Orthorhombic Y6ZnCdN2 from first principles

This crystal was derived from La3ZnN (P4/mmm) by replacing La by Y, then making a 2 + 2 superlattice of Zn and Cd (110) planes (on the ordered crystal's own axes).

The geometry is from r2SCAN (VASP, 520 eV cutoff) under symmetry constraints. Values from PBEsol (VASP) and the machine-learned potential PET-OMat-S follow a separate relaxation.

Computing times, on virtual CPUs of a shared AMD EPYC server
Method | k-points | One run
r2SCAN (VASP) | 6×4×3 | 8.4 min on 16 CPUs
PBEsol (VASP) | 6×4×3 | 3 min on 12 CPUs
r2SCAN-L (VASP) | 6×4×3 | 29 min on 16 CPUs
PET-OMat-S | n/a | under 1 s on 1 CPU
One run is the wall time to compute the 20-atom cell from scratch, at fixed geometry with those k-points, plus any analysis of its bands, orbitals and charges, which differs between methods.

The density of states is a broadened average over interpolated bands, and can be 20% or more from the value at the Fermi level itself.

The crystal is orthorhombic (Pmma). Its primitive cell in extended XYZ format, in Å:
20
Lattice="0 -5.0316 0 -8.5528 0 0 0 0 -10.0694" pbc="T T T"
N 0 -2.516 -0.027
N 0 -2.516 -5.013
N 0 0 -2.539
N 0 0 -7.525
Cd -4.276 0 -10.034
Cd -4.276 -2.516 -7.587
Zn -4.276 0 -5.049
Zn -4.276 -2.516 -2.503
Y 0 0 -0.034
Y 0 0 -4.998
Y 0 -2.516 -2.554
Y 0 -2.516 -7.518
Y -2.358 -2.516 -0.055
Y -2.45 -2.516 -4.986
Y -2.45 0 -2.566
Y -2.358 0 -7.497
Y -6.194 -2.516 -0.055
Y -6.102 -2.516 -4.986
Y -6.102 0 -2.566
Y -6.194 0 -7.497

At 0 K, PET-OMat-S finds it unstable, with imaginary vibration at the zone centre (down to 116i cm⁻¹).

Formation energy (eV/atom): r2SCAN gives −0.849, PBEsol gives −0.817, PET-OMat-S gives −0.789
Volume per atom (Å³): r2SCAN gives 21.67, PBEsol gives 20.88, PET-OMat-S gives 21.69
Density of states within 0.4 eV of E_F (states/eV per atom): r2SCAN gives 0.86, PBEsol gives 0.91

It has no band gap in r2SCAN, and the states at the Fermi level are mainly Y d and Y p.